Relaxed structures: In3Ga3As5Sb

In In3Ga3As5Sb, one Sb atom in 4 was replaced by P or Bi. All runs used one cell of 48 atoms, in which the atoms and the lattice relaxed.

P substituting for Sb in In3Ga3As5Sb (Pmm2), 1 in 4, relaxed in r2SCAN:
{"group": "Amm2", "cell": {"a": 12.564, "b": 16.756, "c": 11.92}, "sites": [["As", "4c", 0.162, 0, 0.3858], ["As", "4c", 0.1642, 0, 0.8843], ["As", "4d", 0, 0.1254, 0.1137], ["As", "4d", 0, 0.1259, 0.6161], ["As", "8f", 0.1646, 0.2486, 0.3853], ["As", "8f", 0.3297, 0.1234, 0.6195], ["As", "8f", 0.33, 0.1228, 0.1114], ["Ga", "4e", 0.5, 0.1157, 0.0014], ["Ga", "4e", 0.5, 0.1265, 0.5135], ["Ga", "8f", 0.165, 0.1251, 0.9971], ["Ga", "8f", 0.1655, 0.1241, 0.5005], ["In", "2a", 0, 0, 0.2469], ["In", "2a", 0, 0, 0.7472], ["In", "4c", 0.3225, 0, 0.2468], ["In", "4c", 0.3345, 0, 0.7572], ["In", "4d", 0, 0.2489, 0.2503], ["In", "8f", 0.3245, 0.248, 0.2437], ["P", "2b", 0.5, 0, 0.8856], ["Sb", "2b", 0.5, 0, 0.3848], ["Sb", "4e", 0.5, 0.2476, 0.8838]]}

P substituting for Sb in In3Ga3As5Sb (Pmm2), 1 in 4, relaxed in PBEsol:
{"group": "Amm2", "cell": {"a": 12.526, "b": 16.739, "c": 11.892}, "sites": [["As", "4c", 0.1617, 0, 0.3859], ["As", "4c", 0.1639, 0, 0.8844], ["As", "4d", 0, 0.1256, 0.1138], ["As", "4d", 0, 0.126, 0.6162], ["As", "8f", 0.1649, 0.2486, 0.3854], ["As", "8f", 0.3297, 0.1232, 0.6198], ["As", "8f", 0.3302, 0.1228, 0.1115], ["Ga", "4e", 0.5, 0.1154, 0.0014], ["Ga", "4e", 0.5, 0.1265, 0.5137], ["Ga", "8f", 0.1649, 0.1251, 0.9968], ["Ga", "8f", 0.1656, 0.1241, 0.5003], ["In", "2a", 0, 0, 0.2463], ["In", "2a", 0, 0, 0.7467], ["In", "4c", 0.3223, 0, 0.2467], ["In", "4c", 0.3346, 0, 0.7575], ["In", "4d", 0, 0.2489, 0.2501], ["In", "8f", 0.3245, 0.248, 0.2433], ["P", "2b", 0.5, 0, 0.8853], ["Sb", "2b", 0.5, 0, 0.3849], ["Sb", "4e", 0.5, 0.2475, 0.884]]}

Bi substituting for Sb in In3Ga3As5Sb (Pmm2), 1 in 4, relaxed in r2SCAN:
{"group": "Amm2", "cell": {"a": 12.657, "b": 16.852, "c": 12.016}, "sites": [["As", "4c", 0.1617, 0, 0.8854], ["As", "4c", 0.162, 0, 0.385], ["As", "4d", 0, 0.1248, 0.6143], ["As", "4d", 0, 0.1249, 0.1149], ["As", "8f", 0.1613, 0.2496, 0.885], ["As", "8f", 0.327, 0.1255, 0.1166], ["As", "8f", 0.3272, 0.1255, 0.6144], ["Bi", "2b", 0.5, 0, 0.883], ["Ga", "4e", 0.5, 0.1247, 0.513], ["Ga", "4e", 0.5, 0.1274, 0.0166], ["Ga", "8f", 0.1638, 0.1253, 0.4972], ["Ga", "8f", 0.1639, 0.125, 0.9981], ["In", "2a", 0, 0, 0.2479], ["In", "2a", 0, 0, 0.7479], ["In", "4c", 0.3191, 0, 0.744], ["In", "4c", 0.3222, 0, 0.247], ["In", "4d", 0, 0.2497, 0.747], ["In", "8f", 0.3217, 0.2495, 0.7477], ["Sb", "2b", 0.5, 0, 0.3834], ["Sb", "4e", 0.5, 0.2497, 0.3836]]}

Bi substituting for Sb in In3Ga3As5Sb (Pmm2), 1 in 4, relaxed in PBEsol:
{"group": "Amm2", "cell": {"a": 12.628, "b": 16.804, "c": 11.963}, "sites": [["As", "4c", 0.1616, 0, 0.8854], ["As", "4c", 0.162, 0, 0.385], ["As", "4d", 0, 0.1247, 0.6143], ["As", "4d", 0, 0.1248, 0.115], ["As", "8f", 0.1612, 0.2496, 0.885], ["As", "8f", 0.3271, 0.1255, 0.1166], ["As", "8f", 0.3273, 0.1255, 0.6144], ["Bi", "2b", 0.5, 0, 0.8827], ["Ga", "4e", 0.5, 0.1247, 0.513], ["Ga", "4e", 0.5, 0.1274, 0.0167], ["Ga", "8f", 0.1639, 0.1253, 0.4972], ["Ga", "8f", 0.164, 0.125, 0.9982], ["In", "2a", 0, 0, 0.248], ["In", "2a", 0, 0, 0.748], ["In", "4c", 0.3189, 0, 0.7439], ["In", "4c", 0.3222, 0, 0.247], ["In", "4d", 0, 0.2497, 0.7468], ["In", "8f", 0.3216, 0.2494, 0.7478], ["Sb", "2b", 0.5, 0, 0.3831], ["Sb", "4e", 0.5, 0.2497, 0.3833]]}
